Relaxed structures: Hf5MnSb2

One point defect at a time was put into Hf5MnSb2: Mn vacancy; Mn-on-Sb antisite; Hf vacancy (15-fold site). The perfect cell has 32 atoms. Its lattice was held, and the atoms relaxed.

Hf5MnSb2 (C2/c), spin-polarized, relaxed in PBEsol:
{"group": "C2/c", "cell": {"a": 12.136, "b": 10.827, "c": 5.481, "beta": 116.85}, "sites": [["Hf", "4e", 0, 0.5, 0.25], ["Hf", "8f", 0.0709, 0.2012, 0.571], ["Hf", "8f", 0.2011, 0.0709, 0.2015], ["Mn", "4e", 0, 0.0001, 0.75], ["Sb", "8f", 0.164, 0.336, 0.1638]]}

Hf5MnSb2 (C2/c), spin-polarized, relaxed in r2SCAN (doubtful):
{"group": "C2/c", "cell": {"a": 12.264, "b": 10.953, "c": 5.516, "beta": 116.73}, "sites": [["Hf", "4e", 0, 0.4999, 0.75], ["Hf", "8f", 0.0734, 0.2053, 0.5736], ["Hf", "8f", 0.2053, 0.0734, 0.2054], ["Mn", "4e", 0, 0.0001, 0.75], ["Sb", "8f", 0.1633, 0.3367, 0.1633]]}

A neutral Mn vacancy in Hf5MnSb2 (C2/c), 32-atom cell, spin-polarized, relaxed in PBEsol:
{"group": "C2", "cell": {"a": 12.136, "b": 10.827, "c": 10.962, "beta": 116.85}, "sites": [["Hf", "2a", 0, 0.5061, 0], ["Hf", "2b", 0, 0.4946, 0.5], ["Hf", "4c", 0.0044, 0.4988, 0.2515], ["Hf", "4c", 0.0675, 0.8021, 0.1603], ["Hf", "4c", 0.069, 0.2015, 0.4105], ["Hf", "4c", 0.0698, 0.1976, 0.9072], ["Hf", "4c", 0.0711, 0.7994, 0.6601], ["Hf", "4c", 0.1972, 0.0688, 0.2249], ["Hf", "4c", 0.1986, 0.9302, 0.9703], ["Hf", "4c", 0.2006, 0.9305, 0.4763], ["Hf", "4c", 0.2025, 0.0701, 0.7252], ["Mn", "2b", 0, 0.0016, 0.5], ["Mn", "4c", 0.0012, 0.0004, 0.2469], ["Sb", "4c", 0.1627, 0.3346, 0.1982], ["Sb", "4c", 0.164, 0.6645, 0.4604], ["Sb", "4c", 0.1651, 0.6639, 0.9536], ["Sb", "4c", 0.1665, 0.3362, 0.7157]]}

A neutral Mn vacancy in Hf5MnSb2 (C2/c), 32-atom cell, spin-polarized, relaxed in r2SCAN (doubtful):
{"group": "C2", "cell": {"a": 12.264, "b": 10.953, "c": 11.032, "beta": 116.73}, "sites": [["Hf", "2a", 0, 0.5026, 0], ["Hf", "2b", 0, 0.4974, 0.5], ["Hf", "4c", 0.0016, 0.4997, 0.25], ["Hf", "4c", 0.0703, 0.7961, 0.1597], ["Hf", "4c", 0.0718, 0.207, 0.41], ["Hf", "4c", 0.0733, 0.2052, 0.9112], ["Hf", "4c", 0.074, 0.7934, 0.6627], ["Hf", "4c", 0.2022, 0.0713, 0.2251], ["Hf", "4c", 0.2059, 0.9279, 0.4772], ["Hf", "4c", 0.2069, 0.9264, 0.9768], ["Hf", "4c", 0.2079, 0.0733, 0.7296], ["Mn", "2b", 0, 0.0004, 0.5], ["Mn", "4c", 0.0001, 0, 0.7435], ["Sb", "4c", 0.162, 0.3349, 0.2022], ["Sb", "4c", 0.1636, 0.6642, 0.4578], ["Sb", "4c", 0.1645, 0.6633, 0.9558], ["Sb", "4c", 0.1658, 0.3372, 0.7117]]}

A neutral Mn-on-Sb antisite in Hf5MnSb2 (C2/c), 32-atom cell, spin-polarized, relaxed in PBEsol:
32
Lattice="5.4136 5.4136 -2.7406 -5.4136 5.4136 2.7406 0 0 10.9622" pbc="T T T"
Sb 1.824 3.632 -0.016
Hf 3.237 6.23 0.057
Hf 0.839 8.63 0.067
Mn -0.018 0.036 1.33
Hf 0.262 5.661 1.366
Sb -1.644 3.763 2.734
Hf 3.146 4.715 2.73
Mn 1.741 7.152 2.726
Hf -0.667 8.576 2.734
Hf 0.754 2.104 2.771
Hf -3.271 6.174 2.763
Hf 0.226 5.661 4.102
Mn 0.003 10.821 4.117
Hf 3.197 6.158 5.423
Hf 0.726 8.633 5.438
Hf -1.005 2.084 5.484
Sb 1.701 3.594 5.487
Hf -3.311 4.426 5.48
Sb -1.822 7.164 5.485
Hf -0.028 5.412 6.862
Mn 0.019 10.805 6.885
Hf 0.737 2.16 8.199
Sb -1.806 3.615 8.215
Hf 3.275 4.639 8.229
Hf -3.284 6.151 8.207
Sb 1.766 7.181 8.231
Hf -0.801 8.672 8.23
Mn 0.008 0.01 9.585
Hf -0.003 5.378 9.587
Hf -0.759 2.168 10.964
Hf -3.262 4.644 10.973
Sb -1.779 7.186 10.952

A neutral Mn-on-Sb antisite in Hf5MnSb2 (C2/c), 32-atom cell, spin-polarized, relaxed in r2SCAN (doubtful):
32
Lattice="5.4767 5.4767 -2.7581 -5.4767 5.4767 2.7581 0 0 11.0323" pbc="T T T"
Sb 1.814 3.679 -0.011
Hf 3.221 6.315 0.035
Hf 0.84 8.696 0.032
Hf 0.172 5.636 1.389
Mn -0.009 10.939 1.374
Hf 0.786 2.212 2.762
Sb -1.713 3.767 2.762
Hf 3.143 4.701 2.753
Hf -3.249 6.275 2.758
Mn 1.813 7.288 2.773
Hf -0.757 8.622 2.754
Mn 5.457 5.461 4.141
Hf 0.142 5.631 4.121
Mn -0.019 10.93 4.138
Hf -0.897 2.254 5.515
Sb 1.752 3.655 5.525
Hf -3.215 4.585 5.516
Hf 3.191 6.261 5.48
Sb -1.826 7.254 5.525
Hf 0.782 8.671 5.488
Hf -0.019 5.47 6.904
Mn 5.469 5.474 6.894
Hf 0.786 2.245 8.273
Sb -1.811 3.665 8.252
Hf 3.241 4.674 8.276
Hf -3.247 6.254 8.279
Sb 1.779 7.259 8.284
Hf -0.818 8.711 8.278
Hf -0.013 5.451 9.654
Hf -0.798 2.237 11.024
Hf -3.247 4.674 11.031
Sb -1.796 7.262 11.024

A neutral Hf vacancy (15-fold site) in Hf5MnSb2 (C2/c), 32-atom cell, spin-polarized, relaxed in PBEsol:
31
Lattice="5.4136 5.4136 -2.7406 -5.4136 5.4136 2.7406 0 0 10.9622" pbc="T T T"
Sb 1.778 3.646 -0.011
Hf 3.223 6.202 -0.006
Hf 0.805 8.664 0.007
Hf 0.009 5.499 1.356
Mn -0.02 10.735 1.421
Sb -1.664 3.63 2.735
Hf 3.277 4.681 2.713
Sb 1.823 7.214 2.749
Hf -0.766 8.611 2.741
Hf -3.269 6.158 2.757
Hf -0.027 5.533 4.132
Mn -0.026 10.727 4.051
Hf -0.698 2.108 5.36
Sb 1.757 3.668 5.496
Hf -3.211 4.65 5.474
Hf 3.243 6.176 5.48
Sb -1.919 7.22 5.506
Hf 0.745 8.631 5.476
Hf -0.041 5.466 6.843
Mn -0.007 10.812 6.849
Hf 0.718 2.138 8.227
Sb -1.787 3.64 8.227
Hf 3.244 4.659 8.24
Hf -3.25 6.168 8.217
Sb 1.79 7.195 8.215
Hf -0.77 8.659 8.218
Hf -0.012 5.426 9.597
Mn 0.003 10.82 9.595
Sb -1.795 7.212 10.934
Hf -3.214 4.647 10.977
Hf -0.705 2.117 11.082

A neutral Hf vacancy (15-fold site) in Hf5MnSb2 (C2/c), 32-atom cell, spin-polarized, relaxed in r2SCAN (doubtful):
31
Lattice="5.4767 5.4767 -2.7581 -5.4767 5.4767 2.7581 0 0 11.0323" pbc="T T T"
Sb 1.794 3.699 -0.037
Hf 3.191 6.288 0.006
Hf 0.826 8.713 -0.001
Hf -0.001 5.551 1.367
Mn 0.021 10.917 1.405
Sb -1.693 3.67 2.755
Hf 3.24 4.688 2.752
Hf -3.245 6.267 2.773
Sb 1.823 7.268 2.761
Hf -0.784 8.683 2.772
Mn 0.015 10.899 4.118
Hf -0.023 5.582 4.16
Hf -0.753 2.203 5.435
Sb 1.78 3.72 5.548
Hf -3.154 4.627 5.5
Hf 3.237 6.281 5.512
Sb -1.924 7.285 5.521
Hf 0.786 8.652 5.519
Hf -0.041 5.533 6.886
Mn -0.004 10.943 6.881
Hf 0.765 2.227 8.277
Sb -1.802 3.693 8.281
Hf 3.211 4.683 8.277
Hf -3.232 6.276 8.253
Sb 1.801 7.274 8.273
Hf -0.807 8.692 8.264
Mn -0.002 0.005 9.666
Hf -0.018 5.502 9.652
Hf -3.215 4.674 11.043
Sb -1.807 7.289 11.02
Hf -0.759 2.22 11.116
